Relaxed structures: CoPtZn2

In CoPtZn2, one Zn atom in 16 was replaced by Al or Ni. All runs used one cell of 32 atoms, in which the atoms and the lattice relaxed.

Al substituting for Zn in CoPtZn2 (P4/mmm), 1 in 16, spin-polarized, relaxed in r2SCAN:
{"group": "Immm", "cell": {"a": 7.68, "b": 7.713, "c": 14.394}, "sites": [["Al", "2d", 0, 0.5, 0], ["Co", "8l", 0, 0.2489, 0.3745], ["Co", "8l", 0, 0.2492, 0.1238], ["Pt", "8m", 0.2468, 0.5, 0.1231], ["Pt", "8m", 0.2499, 0.5, 0.3743], ["Zn", "2a", 0, 0, 0], ["Zn", "2b", 0, 0.5, 0.5], ["Zn", "2c", 0, 0, 0.5], ["Zn", "4i", 0, 0, 0.2503], ["Zn", "4j", 0, 0.5, 0.25], ["Zn", "8k", 0.25, 0.25, 0.25], ["Zn", "8n", 0.2474, 0.2531, 0.5]]}

Al substituting for Zn in CoPtZn2 (P4/mmm), 1 in 16, spin-polarized, relaxed in PBEsol:
{"group": "Immm", "cell": {"a": 7.748, "b": 7.76, "c": 13.655}, "sites": [["Al", "2a", 0, 0, 0], ["Co", "8l", 0, 0.2499, 0.1231], ["Co", "8l", 0, 0.2507, 0.3744], ["Pt", "8m", 0.2484, 0, 0.1237], ["Pt", "8m", 0.2497, 0, 0.3745], ["Zn", "2b", 0, 0.5, 0.5], ["Zn", "2c", 0, 0, 0.5], ["Zn", "2d", 0, 0.5, 0], ["Zn", "4i", 0, 0, 0.2496], ["Zn", "4j", 0, 0.5, 0.2498], ["Zn", "8k", 0.25, 0.25, 0.25], ["Zn", "8n", 0.2478, 0.2478, 0.5]]}

Al substituting for Zn in CoPtZn2 (P4/mmm), 1 in 16, spin-polarized, relaxed in r2SCAN+rVV10:
{"group": "Immm", "cell": {"a": 7.652, "b": 7.683, "c": 14.331}, "sites": [["Al", "2a", 0, 0, 0], ["Co", "8l", 0, 0.2508, 0.1238], ["Co", "8l", 0, 0.251, 0.3744], ["Pt", "8m", 0.2471, 0, 0.1232], ["Pt", "8m", 0.2498, 0, 0.3744], ["Zn", "2b", 0, 0.5, 0.5], ["Zn", "2c", 0, 0, 0.5], ["Zn", "2d", 0, 0.5, 0], ["Zn", "4i", 0, 0, 0.25], ["Zn", "4j", 0, 0.5, 0.2502], ["Zn", "8k", 0.25, 0.25, 0.25], ["Zn", "8n", 0.2473, 0.247, 0.5]]}

Ni substituting for Zn in CoPtZn2 (P4/mmm), 1 in 16, spin-polarized, relaxed in r2SCAN:
{"group": "Immm", "cell": {"a": 7.637, "b": 7.661, "c": 14.495}, "sites": [["Co", "8m", 0.2454, 0, 0.124], ["Co", "8m", 0.2496, 0.5, 0.1251], ["Ni", "2a", 0, 0, 0], ["Pt", "8l", 0, 0.2503, 0.1251], ["Pt", "8l", 0, 0.2505, 0.376], ["Zn", "2b", 0, 0.5, 0.5], ["Zn", "2c", 0, 0, 0.5], ["Zn", "2d", 0, 0.5, 0], ["Zn", "4i", 0, 0, 0.2508], ["Zn", "4j", 0, 0.5, 0.2509], ["Zn", "8k", 0.25, 0.25, 0.25], ["Zn", "8n", 0.2455, 0.2456, 0]]}

Ni substituting for Zn in CoPtZn2 (P4/mmm), 1 in 16, spin-polarized, relaxed in PBEsol:
{"group": "Immm", "cell": {"a": 7.662, "b": 7.671, "c": 13.919}, "sites": [["Co", "8l", 0, 0.2466, 0.1239], ["Co", "8l", 0, 0.2517, 0.3755], ["Ni", "2a", 0, 0, 0], ["Pt", "8m", 0.248, 0, 0.1245], ["Pt", "8m", 0.2496, 0.5, 0.1245], ["Zn", "2b", 0, 0.5, 0.5], ["Zn", "2c", 0, 0, 0.5], ["Zn", "2d", 0, 0.5, 0], ["Zn", "4i", 0, 0, 0.2509], ["Zn", "4j", 0, 0.5, 0.25], ["Zn", "8k", 0.25, 0.25, 0.25], ["Zn", "8n", 0.2461, 0.2473, 0]]}

Ni substituting for Zn in CoPtZn2 (P4/mmm), 1 in 16, spin-polarized, relaxed in r2SCAN+rVV10:
{"group": "Immm", "cell": {"a": 7.611, "b": 7.634, "c": 14.418}, "sites": [["Co", "8m", 0.2456, 0, 0.1241], ["Co", "8m", 0.2496, 0.5, 0.125], ["Ni", "2a", 0, 0, 0], ["Pt", "8l", 0, 0.2501, 0.1251], ["Pt", "8l", 0, 0.2505, 0.376], ["Zn", "2b", 0, 0.5, 0.5], ["Zn", "2c", 0, 0, 0.5], ["Zn", "2d", 0, 0.5, 0], ["Zn", "4i", 0, 0, 0.2508], ["Zn", "4j", 0, 0.5, 0.2508], ["Zn", "8k", 0.25, 0.25, 0.25], ["Zn", "8n", 0.2457, 0.2457, 0]]}
